Crystal record: BaSrHg10 (P6/mmm)

This crystal was built from KAu5 (P6/mmm) by replacing K by Ba, then replacing 50% of the Ba by Sr in an ordered pattern, then replacing Au by Hg.

We optimised the atoms and lattice with plane-wave PBEsol in Quantum ESPRESSO, keeping the symmetry. For comparison we relaxed it with the machine-learned potential PET-OMAD-S.

Computing times, on virtual CPUs of a shared server
Method | k-points | One run
PBEsol (Quantum ESPRESSO) | 6×6×4 | 2.6 min on 8 CPUs
revTPSS (VASP) | 6×6×4 | not given
PET-OMAD-S | n/a | under 1 s on 1 CPU
One run is the wall time to compute the 12-atom cell from scratch, at fixed geometry with those k-points, plus any analysis of its bands, orbitals and charges, which differs between methods.

A machine-learned potential finds that this structure, once disturbed, distorts and gains at least 62 meV per atom. The density of states is a broadened average over interpolated bands, and can be 20% or more from the value at the Fermi level itself.

Property | PBEsol | PET-OMAD-S
Formation energy (eV/atom) | −0.293 | −0.294
Volume per atom (Å³) | 26.51 | 26.64
Density of states within 0.4 eV of E_F (states/eV per atom) | 0.42 | n/a

It has no band gap in PBEsol.

At 0 K, PET-OMAD-S finds it unstable, with imaginary vibration at the zone centre (down to 27i cm⁻¹).

The crystal is hexagonal (P6/mmm). Its primitive cell in extended XYZ format, in Å:
12
Lattice="0 5.1375 2.9661 0 -5.1375 2.9661 10.4391 0 0" pbc="T T T"
Sr 0 0 0
Ba 5.22 0 0
Hg 0 1.712 2.966
Hg 5.22 1.712 2.966
Hg 2.598 2.569 1.483
Hg 7.841 2.569 1.483
Hg 2.598 0 2.966
Hg 7.841 0 2.966
Hg 2.598 -2.569 1.483
Hg 7.841 -2.569 1.483
Hg 0 -1.712 2.966
Hg 5.22 -1.712 2.966